Relaxed structures: PbGeSTe

The amount of As in PbGeSTe was varied, by putting it in place of one Te atom in cells of 28 and 16 atoms. In each cell the atoms and the lattice relaxed.

PbGeSTe (R3m), relaxed in LDA (CP2K):
{"group": "R3m", "cell": {"a": 4.113, "c": 20.732}, "sites": [["Ge", "3a", 0, 0, 0.0036], ["Pb", "3a", 0, 0, 0.485], ["S", "3a", 0, 0, 0.7483], ["Te", "3a", 0, 0, 0.263]]}

As substituting for Te in PbGeSTe (R3m), 14.3% As, relaxed in r2SCAN (VASP):
{"group": "R3", "cell": {"a": 10.946, "c": 22.119}, "sites": [["As", "3a", 0, 0, 0.0222], ["Ge", "3a", 0, 0, 0.284], ["Ge", "9b", 0.0433, 0.828, 0.9592], ["Ge", "9b", 0.1424, 0.4253, 0.2843], ["Pb", "3a", 0, 0, 0.8018], ["Pb", "9b", 0.0488, 0.8086, 0.4697], ["Pb", "9b", 0.1479, 0.4326, 0.8007], ["S", "3a", 0, 0, 0.5336], ["S", "9b", 0.0511, 0.8133, 0.2006], ["S", "9b", 0.1399, 0.429, 0.5333], ["Te", "9b", 0.0491, 0.8096, 0.6855], ["Te", "9b", 0.1428, 0.4268, 0.0196]]}

As substituting for Te in PbGeSTe (R3m), 14.3% As, relaxed in PBEsol (GPAW):
{"group": "R3", "cell": {"a": 10.839, "c": 21.014}, "sites": [["As", "3a", 0, 0, 0.6898], ["Ge", "3a", 0, 0, 0.4344], ["Ge", "9b", 0.0495, 0.2417, 0.1009], ["Ge", "9b", 0.1612, 0.7106, 0.425], ["Pb", "3a", 0, 0, 0.9157], ["Pb", "9b", 0.0483, 0.2326, 0.5834], ["Pb", "9b", 0.1413, 0.7158, 0.9139], ["S", "3a", 0, 0, 0.1766], ["S", "9b", 0.0433, 0.2375, 0.8431], ["S", "9b", 0.1471, 0.7182, 0.1757], ["Te", "9b", 0.0493, 0.2392, 0.3589], ["Te", "9b", 0.1423, 0.7141, 0.6935]]}

As substituting for Te in PbGeSTe (R3m), 14.3% As, relaxed in LDA (CP2K):
{"group": "R3", "cell": {"a": 10.743, "c": 20.925}, "sites": [["As", "3a", 0, 0, 0.1188], ["Ge", "3a", 0, 0, 0.8618], ["Ge", "9b", 0.0501, 0.2413, 0.5286], ["Ge", "9b", 0.1614, 0.7105, 0.8533], ["Pb", "3a", 0, 0, 0.3437], ["Pb", "9b", 0.047, 0.2314, 0.0113], ["Pb", "9b", 0.1418, 0.7163, 0.3418], ["S", "3a", 0, 0, 0.6063], ["S", "9b", 0.043, 0.2379, 0.2735], ["S", "9b", 0.1457, 0.7172, 0.6056], ["Te", "9b", 0.0493, 0.2395, 0.7874], ["Te", "9b", 0.1425, 0.7149, 0.1216]]}

As substituting for Te in PbGeSTe (R3m), 25% As, relaxed in r2SCAN (VASP):
{"group": "R3m", "cell": {"a": 8.185, "c": 22.471}, "sites": [["As", "3a", 0, 0, 0.2322], ["Ge", "3a", 0, 0, 0.5004], ["Ge", "9b", 0.1804, 0.3608, 0.8383], ["Pb", "3a", 0, 0, 0.018], ["Pb", "9b", 0.0029, 0.5014, 0.0152], ["S", "3a", 0, 0, 0.7417], ["S", "9b", 0.0013, 0.5006, 0.749], ["Te", "9b", 0.0002, 0.5001, 0.2334]]}

As substituting for Te in PbGeSTe (R3m), 25% As, relaxed in PBEsol (GPAW) (doubtful: it relaxed to a cell whose proportions differ from the given one's by over 8%):
{"group": "R3m", "cell": {"a": 8.19, "c": 20.65}, "sites": [["As", "3a", 0, 0, 0.762], ["Ge", "3a", 0, 0, 0.5062], ["Ge", "9b", 0.0334, 0.5167, 0.4996], ["Pb", "3a", 0, 0, 0.9891], ["Pb", "9b", 0.0021, 0.501, 0.9884], ["S", "3a", 0, 0, 0.2512], ["S", "9b", 0.1691, 0.3381, 0.5789], ["Te", "9b", 0.1669, 0.3339, 0.097]]}

As substituting for Te in PbGeSTe (R3m), 25% As, relaxed in LDA (CP2K):
{"group": "R3m", "cell": {"a": 8.078, "c": 20.828}, "sites": [["As", "3a", 0, 0, 0.2366], ["Ge", "3a", 0, 0, 0.495], ["Ge", "9b", 0.1824, 0.3647, 0.8351], ["Pb", "3a", 0, 0, 0.0134], ["Pb", "9b", 0.1673, 0.3346, 0.346], ["S", "3a", 0, 0, 0.7474], ["S", "9b", 0.0024, 0.5012, 0.7522], ["Te", "9b", 0.1667, 0.3334, 0.5693]]}
